Relaxed structures: TiGe2

Films of TiGe2 with (100) faces were cut to different thicknesses. Each has the bulk's composition, and bare surfaces. The in-plane lattice was held at the bulk's, and all atoms relaxed.

TiGe2 (Fddd), relaxed in LDA:
{"group": "Fddd", "origin": 2, "cell": {"a": 4.949, "b": 8.452, "c": 8.651}, "sites": [["Ge", "16f", 0.125, 0.2937, 0.125], ["Ti", "8b", 0.125, 0.125, 0.625]]}

The (100) surface of TiGe2 (Fddd), 3.7 Å film, relaxed in LDA:
9
Lattice="6.0471 0.0004 0 -0.1409 6.0455 0 0 0 15.4747" pbc="T T F"
Ge 4.733 1.947 6.557
Ge 1.173 4.099 6.557
Ti 3.024 0 6.732
Ti 0 0 7.737
Ge 1.784 1.826 7.737
Ge 4.123 4.22 7.737
Ti -0.07 3.023 8.743
Ge 4.071 1.268 8.918
Ge 1.835 4.777 8.918

The (100) surface of TiGe2 (Fddd), 4.9 Å film, relaxed in LDA:
12
Lattice="6.0471 0.0004 0 -0.1409 6.0455 0 0 0 16.7121" pbc="T T F"
Ge 1.484 1.861 6.878
Ge 4.508 1.861 6.875
Ge 1.398 4.185 6.875
Ge 4.422 4.184 6.878
Ti 0 0 7.735
Ti 3.024 0 7.735
Ti -0.07 3.023 8.977
Ti 2.953 3.023 8.977
Ge 1.468 1.162 9.837
Ge 4.492 1.162 9.834
Ge 1.414 4.884 9.834
Ge 4.438 4.884 9.837

The (100) surface of TiGe2 (Fddd), 6.2 Å film, relaxed in LDA:
15
Lattice="6.0471 0.0004 0 -0.1409 6.0455 0 0 0 17.9495" pbc="T T F"
Ge 5.102 2.005 6.475
Ge 0.804 4.04 6.475
Ti 3.024 0 6.67
Ge 1.821 1.968 7.589
Ge 4.085 4.078 7.589
Ti 0 0 7.881
Ge 4.034 1.035 8.975
Ti -0.07 3.023 8.975
Ge 1.872 5.011 8.975
Ti 2.953 3.023 10.068
Ge 1.028 1.156 10.361
Ge 4.878 4.89 10.361
Ti 3.024 0 11.279
Ge 4.98 2.125 11.475
Ge 0.927 3.921 11.475

The (100) surface of TiGe2 (Fddd), 7.4 Å film, relaxed in LDA:
18
Lattice="6.0471 0.0004 0 -0.1409 6.0455 0 0 0 19.1868" pbc="T T F"
Ge 5.09 1.98 6.497
Ge 0.816 4.066 6.497
Ti 3.024 0 6.68
Ge 1.758 1.993 7.526
Ge 4.148 4.053 7.526
Ti 0 0 7.819
Ge 4.007 1.024 8.951
Ge 1.899 5.022 8.951
Ti -0.07 3.023 9.059
Ti 2.953 3.023 10.128
Ge 0.984 1.023 10.235
Ge 4.923 5.022 10.235
Ti 3.024 0 11.368
Ge 4.782 1.993 11.661
Ge 1.124 4.053 11.661
Ti 0 0 12.507
Ge 2.067 1.98 12.69
Ge 3.839 4.066 12.69
